Relaxed structures: LuS

The amount of Cl in LuS was varied, by putting it in place of one S atom in cells of 32, 16 and 8 atoms. In each cell the atoms and the lattice relaxed.

LuS (Fm-3m), relaxed in PBEsol:
{"group": "Fm-3m", "cell": {"a": 5.306}, "sites": [["Lu", "4a", 0, 0, 0], ["S", "4b", 0, 0, 0.5]]}

LuS (Fm-3m), relaxed in HSE06:
{"group": "Fm-3m", "cell": {"a": 5.377}, "sites": [["Lu", "4a", 0, 0, 0], ["S", "4b", 0, 0, 0.5]]}

LuS (Fm-3m), relaxed in HISS:
{"group": "Fm-3m", "cell": {"a": 5.367}, "sites": [["Lu", "4a", 0, 0, 0], ["S", "4b", 0, 0, 0.5]]}

Cl substituting for S in LuS (Fm-3m), 6.25% Cl, relaxed in PBEsol:
{"group": "Im-3m", "cell": {"a": 10.624}, "sites": [["Cl", "2a", 0, 0, 0], ["Lu", "8c", 0.25, 0.25, 0.25], ["Lu", "12d", 0, 0.25, 0.5], ["Lu", "12e", 0, 0, 0.2622], ["S", "6b", 0, 0, 0.5], ["S", "24h", 0, 0.249, 0.249]]}

Cl substituting for S in LuS (Fm-3m), 6.25% Cl, relaxed in HSE06:
{"group": "Im-3m", "cell": {"a": 10.769}, "sites": [["Cl", "2a", 0, 0, 0], ["Lu", "8c", 0.25, 0.25, 0.25], ["Lu", "12d", 0, 0.25, 0.5], ["Lu", "12e", 0, 0, 0.2652], ["S", "6b", 0, 0, 0.5], ["S", "24h", 0, 0.2485, 0.2485]]}

Cl substituting for S in LuS (Fm-3m), 12.5% Cl, relaxed in PBEsol:
{"group": "Fm-3m", "cell": {"a": 10.652}, "sites": [["Cl", "4b", 0, 0, 0.5], ["Lu", "8c", 0.25, 0.25, 0.25], ["Lu", "24e", 0, 0, 0.2347], ["S", "4a", 0, 0, 0], ["S", "24d", 0, 0.25, 0.25]]}

Cl substituting for S in LuS (Fm-3m), 12.5% Cl, relaxed in HSE06:
{"group": "Fm-3m", "cell": {"a": 10.815}, "sites": [["Cl", "4b", 0, 0, 0.5], ["Lu", "8c", 0.25, 0.25, 0.25], ["Lu", "24e", 0, 0, 0.2308], ["S", "4a", 0, 0, 0], ["S", "24d", 0, 0.25, 0.25]]}

Cl substituting for S in LuS (Fm-3m), 25% Cl, relaxed in PBEsol:
8
Lattice="0 0 5.2651 0.0062 -5.2649 0 5.3992 -0.0062 0" pbc="T T T"
Cl 2.979 -2.655 2.619
Lu 0.268 -2.643 2.619
Lu 2.55 -0.023 2.619
S 5.271 -0.018 2.619
S 5.274 -2.652 5.251
Lu 2.554 -2.648 5.251
Lu 0.113 -0.013 5.251
S 2.784 -0.016 5.251

Cl substituting for S in LuS (Fm-3m), 25% Cl, relaxed in HSE06:
8
Lattice="0 0 5.2962 -0.0007 -5.2956 0 5.6318 0.0011 0" pbc="T T T"
Lu 0.33 -2.661 2.634
Cl 3.177 -2.664 2.634
Lu 2.566 -0.016 2.634
S 5.415 -0.013 2.634
Lu 2.564 -2.66 5.283
S 5.413 -2.66 5.283
Lu 0.254 -0.013 5.283
S 3.001 -0.012 5.283

Cl substituting for S in LuS (Fm-3m), 25% Cl, relaxed in HISS:
8
Lattice="0 0 5.2806 0.0006 -5.2805 0 5.6282 -0.0002 0" pbc="T T T"
Lu 0.338 -2.654 2.627
Cl 3.174 -2.654 2.627
Lu 2.553 -0.013 2.627
S 5.406 -0.014 2.627
Lu 2.556 -2.655 5.267
S 5.408 -2.655 5.267
Lu 0.266 -0.015 5.267
S 3.006 -0.014 5.267
